Relaxed structures: La3Al2

In La3Al2, one La atom in 18 (6-fold site) was replaced by Ca, Sr or Zr. All runs used one cell of 30 atoms, in which the atoms and the lattice relaxed.

La3Al2 (P4/mbm), relaxed in PBEsol:
{"group": "P4/mbm", "cell": {"a": 7.99, "c": 4.662}, "sites": [["Al", "4g", 0.1166, 0.3834, 0], ["La", "2a", 0, 0, 0], ["La", "4h", 0.1734, 0.6734, 0.5]]}

Ca substituting for La (6-fold site) in La3Al2 (P4/mbm), 1 in 18, relaxed in r2SCAN:
{"group": "Amm2", "cell": {"a": 14.295, "b": 11.515, "c": 11.47}, "sites": [["Al", "2b", 0.5, 0, 0.1151], ["Al", "2b", 0.5, 0, 0.8862], ["Al", "4c", 0.1663, 0, 0.1143], ["Al", "4c", 0.1681, 0, 0.8843], ["Al", "4e", 0.5, 0.1144, 0.5009], ["Al", "8f", 0.1666, 0.1146, 0.5001], ["Ca", "2a", 0, 0, 0.6751], ["La", "2a", 0, 0, 0.33], ["La", "4c", 0.3333, 0, 0.3261], ["La", "4c", 0.3342, 0, 0.6752], ["La", "4d", 0, 0.1719, 0.9975], ["La", "4e", 0.5, 0.2493, 0.2511], ["La", "8f", 0.1649, 0.2483, 0.2482], ["La", "8f", 0.3325, 0.1747, 0.0004]]}

Ca substituting for La (6-fold site) in La3Al2 (P4/mbm), 1 in 18, relaxed in PBEsol:
{"group": "Amm2", "cell": {"a": 13.968, "b": 11.32, "c": 11.268}, "sites": [["Al", "2b", 0.5, 0, 0.1175], ["Al", "2b", 0.5, 0, 0.8843], ["Al", "4c", 0.166, 0, 0.1151], ["Al", "4c", 0.1677, 0, 0.8806], ["Al", "4e", 0.5, 0.1167, 0.5003], ["Al", "8f", 0.1661, 0.1167, 0.5014], ["Ca", "2a", 0, 0, 0.6755], ["La", "2a", 0, 0, 0.3308], ["La", "4c", 0.3331, 0, 0.3274], ["La", "4c", 0.3345, 0, 0.6741], ["La", "4d", 0, 0.1714, 0.9972], ["La", "4e", 0.5, 0.2499, 0.2506], ["La", "8f", 0.1659, 0.2455, 0.2492], ["La", "8f", 0.3325, 0.1739, 0.9998]]}

Sr substituting for La (6-fold site) in La3Al2 (P4/mbm), 1 in 18, relaxed in r2SCAN:
{"group": "Amm2", "cell": {"a": 14.392, "b": 11.493, "c": 11.521}, "sites": [["Al", "2b", 0.5, 0, 0.1144], ["Al", "2b", 0.5, 0, 0.886], ["Al", "4c", 0.1673, 0, 0.1159], ["Al", "4c", 0.17, 0, 0.8879], ["Al", "4e", 0.5, 0.1146, 0.501], ["Al", "8f", 0.1697, 0.1152, 0.4975], ["La", "2a", 0, 0, 0.328], ["La", "4c", 0.3349, 0, 0.6748], ["La", "4c", 0.3349, 0, 0.3258], ["La", "4d", 0, 0.1717, 0.9992], ["La", "4e", 0.5, 0.2491, 0.2506], ["La", "8f", 0.1677, 0.2495, 0.2485], ["La", "8f", 0.3339, 0.1747, 0.0006], ["Sr", "2a", 0, 0, 0.6753]]}

Sr substituting for La (6-fold site) in La3Al2 (P4/mbm), 1 in 18, relaxed in PBEsol:
{"group": "Amm2", "cell": {"a": 14.094, "b": 11.283, "c": 11.309}, "sites": [["Al", "2b", 0.5, 0, 0.1164], ["Al", "2b", 0.5, 0, 0.8837], ["Al", "4c", 0.1673, 0, 0.1181], ["Al", "4c", 0.1699, 0, 0.8856], ["Al", "4e", 0.5, 0.1168, 0.5019], ["Al", "8f", 0.1695, 0.1174, 0.4969], ["La", "2a", 0, 0, 0.3281], ["La", "4c", 0.3349, 0, 0.6741], ["La", "4c", 0.3351, 0, 0.3269], ["La", "4d", 0, 0.1709, 0.9995], ["La", "4e", 0.5, 0.2484, 0.2514], ["La", "8f", 0.1682, 0.2496, 0.2481], ["La", "8f", 0.334, 0.1738, 0.0006], ["Sr", "2a", 0, 0, 0.6743]]}

Zr substituting for La (6-fold site) in La3Al2 (P4/mbm), 1 in 18, relaxed in r2SCAN:
{"group": "Amm2", "cell": {"a": 13.977, "b": 11.629, "c": 11.271}, "sites": [["Al", "2b", 0.5, 0, 0.1148], ["Al", "2b", 0.5, 0, 0.8826], ["Al", "4c", 0.1578, 0, 0.8643], ["Al", "4c", 0.1623, 0, 0.1035], ["Al", "4e", 0.5, 0.1137, 0.4971], ["Al", "8f", 0.1511, 0.112, 0.5181], ["La", "2a", 0, 0, 0.33], ["La", "4c", 0.3278, 0, 0.3275], ["La", "4c", 0.33, 0, 0.6736], ["La", "4d", 0, 0.1728, 0.9868], ["La", "4e", 0.5, 0.2499, 0.2478], ["La", "8f", 0.1619, 0.2337, 0.2568], ["La", "8f", 0.3295, 0.1735, 0.9968], ["Zr", "2a", 0, 0, 0.6847]]}

Zr substituting for La (6-fold site) in La3Al2 (P4/mbm), 1 in 18, relaxed in PBEsol:
{"group": "Amm2", "cell": {"a": 13.578, "b": 11.444, "c": 11.094}, "sites": [["Al", "2b", 0.5, 0, 0.1209], ["Al", "2b", 0.5, 0, 0.8842], ["Al", "4c", 0.1616, 0, 0.1053], ["Al", "4c", 0.1618, 0, 0.8605], ["Al", "4e", 0.5, 0.1162, 0.4877], ["Al", "8f", 0.15, 0.1147, 0.5235], ["La", "2a", 0, 0, 0.3349], ["La", "4c", 0.3248, 0, 0.3268], ["La", "4c", 0.3318, 0, 0.669], ["La", "4d", 0, 0.1695, 0.982], ["La", "4e", 0.5, 0.2408, 0.7415], ["La", "8f", 0.1569, 0.2311, 0.2612], ["La", "8f", 0.3286, 0.1734, 0.997], ["Zr", "2a", 0, 0, 0.6875]]}
